Relaxed structures: Be2HgZnSe4

The amount of As in Be2HgZnSe4 was varied, by putting it in place of one Se atom (next to 3 Be and 1 Zn) in cells of 48, 32 and 16 atoms. In each cell the atoms and the lattice relaxed.

Be2HgZnSe4 (Cm), relaxed in PBEsol:
{"group": "Cm", "cell": {"a": 13.05, "b": 3.869, "c": 6.735, "beta": 99.74}, "sites": [["Be", "2a", 0.2467, 0.5, 0.2433], ["Be", "2a", 0.2526, 0, 0.7559], ["Hg", "2a", 0.0092, 0.5, 0.5053], ["Se", "2a", 0.1908, 0, 0.063], ["Se", "2a", 0.2092, 0.5, 0.5699], ["Se", "2a", 0.4165, 0.5, 0.2876], ["Se", "2a", 0.4239, 0, 0.8252], ["Zn", "2a", 0.0012, 0, 0.9998]]}

Be2HgZnSe4 (Cm), relaxed in r2SCAN+D3(BJ):
{"group": "Cm", "cell": {"a": 13.094, "b": 3.867, "c": 6.739, "beta": 99.69}, "sites": [["Be", "2a", 0.2469, 0.5, 0.243], ["Be", "2a", 0.2532, 0, 0.7565], ["Hg", "2a", 0.0103, 0.5, 0.5051], ["Se", "2a", 0.1899, 0, 0.0628], ["Se", "2a", 0.2093, 0.5, 0.5701], ["Se", "2a", 0.416, 0.5, 0.2876], ["Se", "2a", 0.4238, 0, 0.8247], ["Zn", "2a", 0.0007, 0, 0.0001]]}

As substituting for Se (next to 3 Be and 1 Zn) in Be2HgZnSe4 (Cm), 4.17% As, relaxed in r2SCAN:
48
Lattice="5.4361 5.795 6.7101 5.4361 -5.795 6.7101 7.7579 5.795 -6.6457" pbc="T T T"
Hg 7.313 3.897 -3.286
Se 9.844 3.862 -2.816
Se 9.844 7.728 -2.816
Be 10.211 1.94 -1.583
Be 10.212 5.795 -1.576
Se 5.791 3.868 -1.156
Zn 0.15 0 0.024
Zn 6.604 1.936 0.04
Zn 6.606 5.795 0.042
As 2.48 0 0.436
Se 9.022 1.932 0.463
Se 9.027 5.795 0.471
Be 2.964 1.874 1.605
Be 9.557 0 1.675
Be 9.573 3.856 1.676
Be 9.573 7.734 1.676
Se 11.735 0 1.936
Se 5.156 1.971 1.956
Se 11.759 3.863 1.976
Se 11.759 7.727 1.976
Hg 6.121 0 3.375
Hg 12.749 1.898 3.424
Hg 6.163 3.869 3.462
Hg 12.745 5.795 3.459
Se 8.67 0 3.844
Se 8.705 3.86 3.842
Se 8.705 7.73 3.842
Se 15.289 5.795 3.871
Be 9.05 -1.931 5.093
Be 9.05 1.931 5.093
Be 15.647 3.855 5.127
Be 9.032 5.795 5.177
Se 4.61 -3.883 5.548
Se 4.629 0 5.526
Se 4.61 3.883 5.548
Se 11.227 1.927 5.554
Se 11.239 5.795 5.57
Zn 5.454 -1.942 6.698
Zn 5.454 1.942 6.698
Zn 12.04 3.859 6.75
Se 7.869 -1.925 7.13
Se 7.869 1.925 7.13
Se 14.458 3.863 7.173
Be 8.41 0 8.323
Be 8.4 3.921 8.315
Se 10.592 0 8.667
Se 10.592 3.824 8.666
Hg 11.599 1.926 10.172

As substituting for Se (next to 3 Be and 1 Zn) in Be2HgZnSe4 (Cm), 4.17% As, relaxed in PBEsol:
48
Lattice="5.3945 5.7564 6.6617 5.3945 -5.7564 6.6617 7.6998 5.7564 -6.599" pbc="T T T"
Hg 7.248 3.872 -3.263
Se 9.772 3.835 -2.8
Se 9.772 7.678 -2.8
Be 10.123 1.926 -1.573
Be 10.125 5.756 -1.57
Se 5.744 3.842 -1.148
Zn 0.166 0 0.022
Zn 6.562 1.923 0.04
Zn 6.567 5.756 0.04
As 2.484 0 0.437
Se 8.963 1.919 0.46
Se 8.969 5.756 0.465
Be 2.933 1.875 1.602
Be 9.477 0 1.666
Be 9.494 3.831 1.663
Be 9.494 7.682 1.663
Se 11.649 0 1.913
Se 5.116 1.962 1.943
Se 11.673 3.838 1.96
Se 11.673 7.675 1.96
Hg 6.066 0 3.348
Hg 12.642 1.885 3.399
Hg 6.11 3.844 3.44
Hg 12.645 5.756 3.434
Se 8.604 0 3.816
Se 8.644 3.837 3.813
Se 15.179 5.756 3.841
Se 8.644 7.676 3.813
Be 8.971 -1.919 5.054
Be 8.971 1.919 5.054
Be 15.517 3.831 5.089
Be 8.959 5.756 5.12
Se 4.571 -3.862 5.512
Se 4.591 0 5.486
Se 11.138 1.914 5.514
Se 4.571 3.862 5.512
Se 11.15 5.756 5.528
Zn 5.422 -1.93 6.647
Zn 5.422 1.93 6.647
Zn 11.957 3.833 6.701
Se 7.819 -1.914 7.083
Se 7.819 1.914 7.083
Se 14.357 3.838 7.122
Be 8.339 0 8.267
Be 8.328 3.882 8.264
Se 10.514 0 8.605
Se 10.511 3.794 8.604
Hg 11.504 1.912 10.102

As substituting for Se (next to 3 Be and 1 Zn) in Be2HgZnSe4 (Cm), 4.17% As, relaxed in r2SCAN+D3(BJ):
48
Lattice="5.4168 5.7553 6.6679 5.4168 -5.7553 6.6679 7.7219 5.7553 -6.5972" pbc="T T T"
Hg 7.288 3.871 -3.261
Se 9.806 3.834 -2.793
Se 9.806 7.676 -2.793
Be 10.164 1.925 -1.566
Be 10.166 5.755 -1.56
Se 5.763 3.842 -1.147
Zn 0.152 0 0.023
Zn 6.579 1.924 0.045
Zn 6.583 5.755 0.046
As 2.47 0 0.436
Se 8.983 1.919 0.464
Se 8.989 5.755 0.471
Be 2.948 1.865 1.597
Be 9.512 0 1.67
Be 9.53 3.83 1.669
Be 9.53 7.681 1.669
Se 11.68 0 1.926
Se 5.13 1.96 1.946
Se 11.707 3.837 1.968
Se 11.707 7.674 1.968
Hg 6.104 0 3.352
Hg 12.705 1.884 3.407
Hg 6.147 3.844 3.444
Hg 12.7 5.755 3.445
Se 8.638 0 3.824
Se 8.676 3.835 3.821
Se 8.676 7.676 3.821
Se 15.231 5.755 3.852
Be 9.012 -1.918 5.065
Be 9.012 1.918 5.065
Be 15.58 3.83 5.102
Be 8.995 5.755 5.143
Se 4.589 -3.858 5.512
Se 4.61 0 5.489
Se 11.18 1.913 5.521
Se 4.589 3.858 5.512
Se 11.191 5.755 5.538
Zn 5.439 -1.929 6.655
Zn 5.439 1.929 6.655
Zn 11.996 3.831 6.713
Se 7.839 -1.912 7.088
Se 7.839 1.912 7.088
Se 14.4 3.836 7.132
Be 8.375 0 8.272
Be 8.365 3.89 8.265
Se 10.548 0 8.614
Se 10.546 3.795 8.614
Hg 11.564 1.911 10.112

As substituting for Se (next to 3 Be and 1 Zn) in Be2HgZnSe4 (Cm), 4.17% As, relaxed in HSE06:
48
Lattice="5.435 5.8056 6.6927 5.435 -5.8056 6.6927 7.7683 5.8056 -6.6383" pbc="T T T"
Hg 7.307 3.901 -3.288
Se 9.842 3.868 -2.819
Se 9.842 7.743 -2.819
Be 10.216 1.943 -1.59
Be 10.217 5.806 -1.585
Se 5.789 3.875 -1.166
Zn 0.152 0 0.03
Zn 6.618 1.94 0.03
Zn 6.621 5.806 0.031
As 2.5 0 0.439
Se 9.047 1.936 0.459
Se 9.052 5.806 0.466
Be 2.967 1.887 1.612
Be 9.568 0 1.67
Be 9.584 3.863 1.67
Be 9.584 7.748 1.67
Se 11.74 0 1.932
Se 5.157 1.972 1.953
Se 11.765 3.869 1.97
Se 11.765 7.742 1.97
Hg 6.11 0 3.367
Hg 12.742 1.905 3.405
Hg 6.153 3.877 3.447
Hg 12.742 5.806 3.432
Se 8.662 0 3.828
Se 8.697 3.867 3.828
Se 8.697 7.744 3.828
Se 15.286 5.806 3.852
Be 9.051 -1.934 5.073
Be 9.051 1.934 5.073
Be 15.651 3.863 5.103
Be 9.04 5.806 5.151
Se 4.604 -3.891 5.523
Se 4.622 0 5.505
Se 11.224 1.93 5.527
Se 4.604 3.891 5.523
Se 11.241 5.806 5.539
Zn 5.46 -1.947 6.681
Zn 5.46 1.947 6.681
Zn 12.053 3.865 6.722
Se 7.889 -1.928 7.117
Se 7.889 1.928 7.117
Se 14.482 3.87 7.151
Be 8.413 0 8.311
Be 8.402 3.919 8.304
Se 10.595 0 8.647
Se 10.592 3.834 8.646
Hg 11.588 1.929 10.14

As substituting for Se (next to 3 Be and 1 Zn) in Be2HgZnSe4 (Cm), 6.25% As, relaxed in r2SCAN:
32
Lattice="-6.6216 -5.792 -0.0213 -5.4516 1.9378 -6.7072 1.1456 -7.6883 -6.6417" pbc="T T T"
Be -7.948 -9.665 -11.775
Se -5.768 -5.763 -11.484
Hg -4.739 -7.655 -9.987
Hg -4.732 -3.866 -9.988
Se -8.82 -9.62 -9.559
Se -8.815 -5.777 -9.581
Se -2.209 -7.683 -9.52
Be -8.458 -7.701 -8.322
Be -1.843 -5.755 -8.289
Be -8.481 -3.836 -8.272
Se -6.275 -7.693 -7.865
Se -6.265 -3.838 -7.885
Se -6.301 -11.569 -7.832
Zn -5.455 -9.627 -6.682
Zn -5.454 -5.752 -6.675
Zn -11.918 -3.849 -6.713
Zn -5.433 -1.907 -6.699
As -9.587 -3.854 -6.294
Se -3.016 -1.918 -6.269
Se -3.043 -9.619 -6.244
Se -3.036 -5.765 -6.249
Be -9.101 -5.723 -5.118
Be -2.492 -3.834 -5.055
Be -2.506 -7.708 -5.044
Se -6.919 -9.644 -4.764
Se -6.902 -5.815 -4.762
Se -6.897 -1.92 -4.784
Hg -5.908 -7.726 -3.255
Hg -5.921 -3.858 -3.303
Se -3.371 -3.842 -2.895
Be -3.008 -1.924 -1.641
Se -0.841 -1.912 -1.15

As substituting for Se (next to 3 Be and 1 Zn) in Be2HgZnSe4 (Cm), 6.25% As, relaxed in PBEsol:
32
Lattice="-6.5751 -5.7581 -0.0209 -5.4122 1.9254 -6.6509 1.1361 -7.6415 -6.5857" pbc="T T T"
Be -7.898 -9.597 -11.666
Se -5.724 -5.727 -11.395
Hg -4.715 -7.607 -9.906
Hg -4.703 -3.844 -9.907
Se -8.754 -9.561 -9.48
Se -8.748 -5.74 -9.499
Se -2.192 -7.638 -9.441
Be -8.407 -7.653 -8.252
Be -1.842 -5.72 -8.223
Be -8.425 -3.813 -8.22
Se -6.263 -11.503 -7.76
Se -6.234 -7.646 -7.798
Se -6.225 -3.814 -7.821
Zn -11.816 -3.83 -6.661
Zn -5.408 -9.571 -6.628
Zn -5.408 -5.716 -6.621
Zn -5.384 -1.896 -6.644
Se -3.013 -9.564 -6.188
Se -3.007 -5.73 -6.196
As -9.497 -3.833 -6.235
Se -2.985 -1.906 -6.213
Be -9.045 -5.702 -5.064
Be -2.495 -7.66 -5.001
Be -2.481 -3.812 -5.013
Se -6.87 -9.586 -4.723
Se -6.854 -5.785 -4.72
Se -6.846 -1.909 -4.742
Hg -5.889 -3.838 -3.275
Hg -5.871 -7.681 -3.227
Se -3.348 -3.822 -2.871
Be -2.999 -1.915 -1.627
Se -0.841 -1.898 -1.136

As substituting for Se (next to 3 Be and 1 Zn) in Be2HgZnSe4 (Cm), 6.25% As, relaxed in r2SCAN+D3(BJ):
32
Lattice="-6.5934 -5.7484 -0.0248 -5.4321 1.9233 -6.6693 1.1372 -7.6307 -6.6006" pbc="T T T"
Be -7.925 -9.589 -11.705
Se -5.754 -5.719 -11.421
Hg -4.717 -7.597 -9.929
Hg -4.709 -3.84 -9.928
Se -8.782 -9.546 -9.506
Se -2.2 -7.626 -9.464
Se -8.778 -5.731 -9.528
Be -8.428 -7.64 -8.274
Be -1.842 -5.711 -8.24
Be -8.452 -3.806 -8.23
Se -6.282 -11.483 -7.79
Se -6.255 -7.634 -7.823
Se -6.246 -3.808 -7.843
Zn -11.869 -3.82 -6.679
Zn -5.409 -1.892 -6.659
Zn -5.432 -9.555 -6.643
Zn -5.432 -5.708 -6.637
As -9.549 -3.825 -6.26
Se -3.033 -9.548 -6.207
Se -3.027 -5.721 -6.214
Se -3.006 -1.903 -6.232
Be -9.069 -5.684 -5.089
Be -2.502 -7.648 -5.015
Be -2.487 -3.805 -5.026
Se -6.875 -1.905 -4.76
Se -6.88 -5.774 -4.737
Se -0.302 -3.824 -4.715
Hg -5.891 -3.831 -3.285
Hg -5.877 -7.671 -3.235
Se -3.355 -3.814 -2.879
Be -3 -1.91 -1.631
Se -0.843 -1.897 -1.144

As substituting for Se (next to 3 Be and 1 Zn) in Be2HgZnSe4 (Cm), 6.25% As, relaxed in HSE06:
32
Lattice="-6.6124 -5.7784 -0.0377 -5.4539 1.9254 -6.7007 1.1626 -7.7103 -6.6692" pbc="T T T"
Be -7.925 -9.686 -11.795
Se -5.753 -5.777 -11.497
Hg -4.736 -7.673 -10.011
Hg -4.737 -3.882 -10.003
Se -8.813 -9.632 -9.59
Se -8.811 -5.794 -9.604
Se -2.204 -7.708 -9.55
Be -8.444 -7.715 -8.351
Be -1.833 -5.779 -8.315
Be -8.469 -3.856 -8.292
Se -6.286 -11.581 -7.88
Se -6.267 -7.706 -7.895
Se -6.261 -3.851 -7.904
Zn -5.426 -9.648 -6.716
Zn -5.435 -5.771 -6.696
Zn -11.907 -3.856 -6.724
Zn -5.423 -1.924 -6.707
Se -3.001 -9.633 -6.275
Se -3.004 -5.78 -6.266
As -9.562 -3.854 -6.303
Se -2.993 -1.932 -6.271
Be -2.483 -7.718 -5.064
Be -9.086 -5.732 -5.124
Be -2.477 -3.846 -5.062
Se -6.9 -9.628 -4.789
Se -6.895 -5.803 -4.771
Se -6.894 -1.91 -4.781
Hg -5.902 -7.718 -3.278
Hg -5.923 -3.85 -3.316
Se -3.373 -3.849 -2.909
Be -3.005 -1.928 -1.652
Se -0.844 -1.913 -1.168

As substituting for Se (next to 3 Be and 1 Zn) in Be2HgZnSe4 (Cm), 12.5% As, relaxed in r2SCAN:
16
Lattice="-6.6322 1.9181 -0.0387 -0.0024 7.6637 -0.0039 1.1601 3.8349 -6.6558" pbc="T T T"
Zn -5.326 5.752 -6.672
As -2.985 5.751 -6.263
Se -3.043 9.583 -6.274
Be -2.5 7.639 -5.074
Be -2.505 11.531 -5.08
Se -0.31 3.802 -4.788
Se -0.303 7.692 -4.748
Hg -5.882 3.864 -3.282
Hg -5.93 7.641 -3.34
Se -3.351 3.831 -2.885
Se -3.387 7.668 -2.894
Be -3.028 1.915 -1.587
Be -3.012 5.754 -1.648
Se -0.828 1.896 -1.174
Se -0.833 5.768 -1.184
Zn -6.622 5.755 -0.054

As substituting for Se (next to 3 Be and 1 Zn) in Be2HgZnSe4 (Cm), 12.5% As, relaxed in PBEsol:
16
Lattice="-6.5821 1.9012 -0.0403 0.0004 7.6061 -0.0049 1.1512 3.8073 -6.6093" pbc="T T T"
Zn -5.267 5.709 -6.63
As -2.939 5.709 -6.214
Se -3.01 9.51 -6.226
Be -2.488 7.589 -5.031
Be -2.492 11.436 -5.039
Se -0.306 3.767 -4.765
Se -0.299 7.641 -4.715
Hg -5.84 3.837 -3.258
Hg -5.899 7.578 -3.325
Se -3.318 3.8 -2.865
Se -3.364 7.611 -2.877
Be -3.012 1.898 -1.591
Be -2.998 5.712 -1.637
Se -0.826 1.877 -1.166
Se -0.829 5.728 -1.175
Zn -6.562 5.708 -0.058

As substituting for Se (next to 3 Be and 1 Zn) in Be2HgZnSe4 (Cm), 12.5% As, relaxed in r2SCAN+D3(BJ):
16
Lattice="-6.6027 1.9038 -0.0438 -0.0015 7.6099 -0.0043 1.1501 3.8084 -6.6118" pbc="T T T"
Zn -5.303 5.712 -6.633
As -2.974 5.711 -6.222
Se -3.034 9.515 -6.234
Be -2.497 7.586 -5.041
Be -2.503 11.449 -5.048
Se -0.317 3.772 -4.761
Se -0.308 7.641 -4.719
Hg -5.85 3.837 -3.265
Hg -5.9 7.585 -3.329
Se -3.332 3.803 -2.867
Se -3.372 7.616 -2.878
Be -3.018 1.901 -1.581
Be -3.002 5.715 -1.637
Se -0.828 1.881 -1.168
Se -0.832 5.728 -1.18
Zn -6.587 5.714 -0.059

As substituting for Se (next to 3 Be and 1 Zn) in Be2HgZnSe4 (Cm), 12.5% As, relaxed in HSE06:
16
Lattice="-6.6313 1.9164 -0.0413 -0.0019 7.6587 -0.0066 1.1583 3.8348 -6.6639" pbc="T T T"
Zn -5.322 5.752 -6.689
As -2.968 5.748 -6.27
Se -3.024 9.579 -6.28
Be -2.495 7.64 -5.069
Be -2.497 11.523 -5.076
Se -0.31 3.8 -4.787
Se -0.306 7.689 -4.752
Hg -5.893 3.86 -3.288
Hg -5.944 7.64 -3.348
Se -3.362 3.829 -2.891
Se -3.4 7.664 -2.902
Be -3.013 5.75 -1.657
Be -3.026 1.915 -1.601
Se -0.836 1.894 -1.186
Se -0.841 5.764 -1.196
Zn -6.613 5.75 -0.062
